Relaxed structures: WRe2SnTe8

In WRe2SnTe8 at 4 GPa, every Re atom was replaced by Zr or Mo. Each began in the structure of WRe2SnTe8, and the atoms and the lattice relaxed at 4 GPa within its symmetry.

WRe2SnTe8 (Pm), at 4 GPa, relaxed in rev-vdW-DF2 (VASP):
{"group": "Pm", "cell": {"a": 6.267, "b": 3.416, "c": 13.712, "beta": 94.6}, "sites": [["Re", "1a", 0.5835, 0, 0.5013], ["Re", "1b", 0.9563, 0.5, 0.5158], ["Sn", "1a", 0.0448, 0, 0.0152], ["Te", "1a", 0.181, 0, 0.4049], ["Te", "1a", 0.308, 0, 0.8394], ["Te", "1a", 0.6563, 0, 0.1161], ["Te", "1a", 0.8607, 0, 0.6583], ["Te", "1b", 0.2252, 0.5, 0.1896], ["Te", "1b", 0.3589, 0.5, 0.6131], ["Te", "1b", 0.6817, 0.5, 0.3581], ["Te", "1b", 0.7392, 0.5, 0.8785], ["W", "1b", 0.4044, 0.5, 0.0001]]}

WZr2SnTe8 (Pm), at 4 GPa, relaxed in rev-vdW-DF2 (VASP):
{"group": "Pm", "cell": {"a": 7.009, "b": 3.7, "c": 12.876, "beta": 101.44}, "sites": [["Sn", "1a", 0.9997, 0, 0.0072], ["Te", "1a", 0.1236, 0, 0.3636], ["Te", "1a", 0.2897, 0, 0.8751], ["Te", "1a", 0.7107, 0, 0.1402], ["Te", "1a", 0.8766, 0, 0.6516], ["Te", "1b", 0.2606, 0.5, 0.1465], ["Te", "1b", 0.3765, 0.5, 0.6503], ["Te", "1b", 0.6237, 0.5, 0.3649], ["Te", "1b", 0.7386, 0.5, 0.8683], ["W", "1b", 0.5002, 0.5, 0.0078], ["Zr", "1a", 0.5001, 0, 0.5076], ["Zr", "1b", 0.0001, 0.5, 0.5076]]}

WMo2SnTe8 (Pm), at 4 GPa, relaxed in rev-vdW-DF2 (VASP):
{"group": "Pm", "cell": {"a": 6.293, "b": 3.497, "c": 13.422, "beta": 90.97}, "sites": [["Mo", "1a", 0.627, 0, 0.5007], ["Mo", "1b", 0.986, 0.5, 0.5164], ["Sn", "1a", 0.004, 0, 0.0158], ["Te", "1a", 0.2308, 0, 0.4054], ["Te", "1a", 0.3094, 0, 0.8383], ["Te", "1a", 0.5942, 0, 0.1178], ["Te", "1a", 0.8893, 0, 0.6619], ["Te", "1b", 0.1678, 0.5, 0.1882], ["Te", "1b", 0.3833, 0.5, 0.6133], ["Te", "1b", 0.7209, 0.5, 0.3543], ["Te", "1b", 0.7228, 0.5, 0.8793], ["W", "1b", 0.3646, 0.5, 0.9992]]}
